Cubic Mn2AgTe4 from first principles

This crystal was modelled from Cr2AgTe4 (Fd-3m) by replacing Cr by Mn.

How was it computed?
VASP relaxed the cell in PBEsol, with PBE PAW potentials (Mn_pv, Ag, Te), a 500 eV cutoff, Gaussian smearing of 0.1 eV. A copy was also relaxed with the machine-learned potential PET-OMat-S.

Computing times, on virtual CPUs of a shared server
Method | k-points | One run
PBEsol (VASP) | 5×5×5 | 2.8 min on 8 CPUs
PET-OMat-S | n/a | under 1 s on 1 CPU
One run is the wall time to compute the 14-atom cell from scratch, at fixed geometry with those k-points, plus any analysis of its bands, orbitals and charges, which differs between methods.

The density of states is a broadened average over interpolated bands, and can be 20% or more from the value at the Fermi level itself. The formation energy's elemental references include antiferromagnetic fcc Mn. Bulk Mn2AgTe4 was computed with parallel spins. At its relaxed geometry under PBEsol, one antiparallel start ends within 15 meV per magnetic atom, so the true order is left open.

What does the calculation predict?
Property | Method and value
Formation energy (eV/atom) | PBEsol gives −0.112, PET-OMat-S gives −0.202
Spin moment per atom (μB) | PBEsol gives 0.91
Volume per atom (Å³) | PBEsol gives 25.50, PET-OMat-S gives 27.57
Bulk modulus (GPa) | PET-OMat-S gives 46
Density of states within 0.4 eV of E_F (states/eV per atom) | PBEsol gives 0.67

It has no band gap in PBEsol, and the states at the Fermi level are mainly Mn d.

What is known of its stability?
At 0 K, PET-OMat-S finds no imaginary vibration at the zone centre.

Where are the atoms?
{"space_group": "Fd-3m (No. 227, origin choice 1)", "abc_angstrom": [11.261, 11.261, 11.261], "angles": [90, 90, 90], "sites": [["Mn", "16c", 0.125, 0.125, 0.125], ["Ag", "8b", 0, 0, 0.5], ["Te", "32e", 0.1373, 0.1373, 0.3627]]}